Relaxed structures: TaMoSe4

One point defect at a time was put into TaMoSe4: Mo vacancy; Se-on-Mo antisite. The perfect cell has 24 atoms. Its lattice was held, and the atoms relaxed.

A neutral Mo vacancy in TaMoSe4 (P-6m2), 24-atom cell, relaxed in PBE+D3(BJ):
{"group": "P-6m2", "cell": {"a": 6.726, "c": 12.449}, "sites": [["Mo", "3j", 0.0015, 0.5008, 0], ["Se", "2h", "1/3", "2/3", 0.3579], ["Se", "2i", "2/3", "1/3", 0.1318], ["Se", "6n", 0.1642, 0.3284, 0.1283], ["Se", "6n", 0.3348, 0.1674, 0.3648], ["Ta", "1b", 0, 0, 0.5], ["Ta", "3k", 0.0107, 0.5054, 0.5]]}

A neutral Se-on-Mo antisite in TaMoSe4 (P-6m2), 24-atom cell, relaxed in PBE+D3(BJ):
{"group": "Amm2", "cell": {"a": 12.449, "b": 6.726, "c": 11.65}, "sites": [["Mo", "2b", 0.5, 0, 0.3396], ["Mo", "4e", 0.5, 0.2409, 0.0919], ["Se", "2b", 0.5, 0, 0.7721], ["Se", "4c", 0.1361, 0, 0.6711], ["Se", "4c", 0.1387, 0, 0.1706], ["Se", "4c", 0.3693, 0, 0.5062], ["Se", "4c", 0.3706, 0, 0.0064], ["Se", "8f", 0.1358, 0.2493, 0.4218], ["Se", "8f", 0.3608, 0.2303, 0.2545], ["Ta", "2a", 0, 0, 0.3356], ["Ta", "2a", 0, 0, 0.8376], ["Ta", "4d", 0, 0.2472, 0.0894]]}
